Relaxed structures: GaSb

A uniaxial stress strained GaSb along [0001]. Positive strain is tensile. The atoms and the rest of the lattice relaxed, so that the only stress is the imposed one.

GaSb (R-3m), relaxed in AM05 (VASP):
{"group": "R-3m", "cell": {"a": 4.338, "c": 21.338}, "sites": [["Ga", "6c", 0, 0, 0.0577], ["Sb", "6c", 0, 0, 0.4336]]}

GaSb (R-3m), relaxed in BEEF-vdW (VASP):
{"group": "R-3m", "cell": {"a": 4.439, "c": 21.78}, "sites": [["Ga", "6c", 0, 0, 0.058], ["Sb", "6c", 0, 0, 0.4339]]}

GaSb (R-3m), -2% uniaxial strain along [0001], relaxed in r2SCAN (our DFT code):
{"group": "R-3m", "cell": {"a": 4.362, "c": 20.919}, "sites": [["Ga", "6c", 0, 0, 0.0582], ["Sb", "6c", 0, 0, 0.4329]]}

GaSb (R-3m), -2% uniaxial strain along [0001], relaxed in PBEsol (our DFT code):
{"group": "R-3m", "cell": {"a": 4.347, "c": 20.858}, "sites": [["Ga", "6c", 0, 0, 0.0583], ["Sb", "6c", 0, 0, 0.4328]]}

GaSb (R-3m), -2% uniaxial strain along [0001], relaxed in BEEF-vdW (VASP):
{"group": "R-3m", "cell": {"a": 4.458, "c": 21.345}, "sites": [["Ga", "6c", 0, 0, 0.0585], ["Sb", "6c", 0, 0, 0.4331]]}

GaSb (R-3m), -1% uniaxial strain along [0001], relaxed in r2SCAN (our DFT code):
{"group": "R-3m", "cell": {"a": 4.353, "c": 21.132}, "sites": [["Ga", "6c", 0, 0, 0.058], ["Sb", "6c", 0, 0, 0.4333]]}

GaSb (R-3m), -1% uniaxial strain along [0001], relaxed in PBEsol (our DFT code):
{"group": "R-3m", "cell": {"a": 4.337, "c": 21.071}, "sites": [["Ga", "6c", 0, 0, 0.058], ["Sb", "6c", 0, 0, 0.4332]]}

GaSb (R-3m), -1% uniaxial strain along [0001], relaxed in BEEF-vdW (VASP):
{"group": "R-3m", "cell": {"a": 4.448, "c": 21.563}, "sites": [["Ga", "6c", 0, 0, 0.0582], ["Sb", "6c", 0, 0, 0.4335]]}

GaSb (R-3m), +1% uniaxial strain along [0001], relaxed in r2SCAN (our DFT code):
{"group": "R-3m", "cell": {"a": 4.336, "c": 21.559}, "sites": [["Ga", "6c", 0, 0, 0.0575], ["Sb", "6c", 0, 0, 0.4339]]}

GaSb (R-3m), +1% uniaxial strain along [0001], relaxed in PBEsol (our DFT code):
{"group": "R-3m", "cell": {"a": 4.318, "c": 21.497}, "sites": [["Ga", "6c", 0, 0, 0.0575], ["Sb", "6c", 0, 0, 0.4339]]}

GaSb (R-3m), +1% uniaxial strain along [0001], relaxed in BEEF-vdW (VASP):
{"group": "R-3m", "cell": {"a": 4.43, "c": 21.999}, "sites": [["Ga", "6c", 0, 0, 0.0578], ["Sb", "6c", 0, 0, 0.4342]]}

GaSb (R-3m), +2% uniaxial strain along [0001], relaxed in r2SCAN (our DFT code):
{"group": "R-3m", "cell": {"a": 4.329, "c": 21.773}, "sites": [["Ga", "6c", 0, 0, 0.0573], ["Sb", "6c", 0, 0, 0.4342]]}

GaSb (R-3m), +2% uniaxial strain along [0001], relaxed in PBEsol (our DFT code):
{"group": "R-3m", "cell": {"a": 4.31, "c": 21.709}, "sites": [["Ga", "6c", 0, 0, 0.0572], ["Sb", "6c", 0, 0, 0.4342]]}

GaSb (R-3m), +2% uniaxial strain along [0001], relaxed in AM05 (VASP):
{"group": "R-3m", "cell": {"a": 4.322, "c": 21.764}, "sites": [["Ga", "6c", 0, 0, 0.0573], ["Sb", "6c", 0, 0, 0.4342]]}

GaSb (R-3m), +2% uniaxial strain along [0001], relaxed in BEEF-vdW (VASP):
{"group": "R-3m", "cell": {"a": 4.421, "c": 22.216}, "sites": [["Ga", "6c", 0, 0, 0.0575], ["Sb", "6c", 0, 0, 0.4345]]}

GaSb (R-3m), +2% uniaxial strain along [0001], other dimensions held, relaxed in r2SCAN (our DFT code):
{"group": "R-3m", "cell": {"a": 4.344, "c": 21.773}, "sites": [["Ga", "6c", 0, 0, 0.0574], ["Sb", "6c", 0, 0, 0.4342]]}

GaSb (R-3m), +2% uniaxial strain along [0001], other dimensions held, relaxed in PBEsol (our DFT code):
{"group": "R-3m", "cell": {"a": 4.328, "c": 21.709}, "sites": [["Ga", "6c", 0, 0, 0.0573], ["Sb", "6c", 0, 0, 0.4341]]}

GaSb (R-3m), +2% uniaxial strain along [0001], other dimensions held, relaxed in BEEF-vdW (VASP):
{"group": "R-3m", "cell": {"a": 4.439, "c": 22.216}, "sites": [["Ga", "6c", 0, 0, 0.0576], ["Sb", "6c", 0, 0, 0.4344]]}
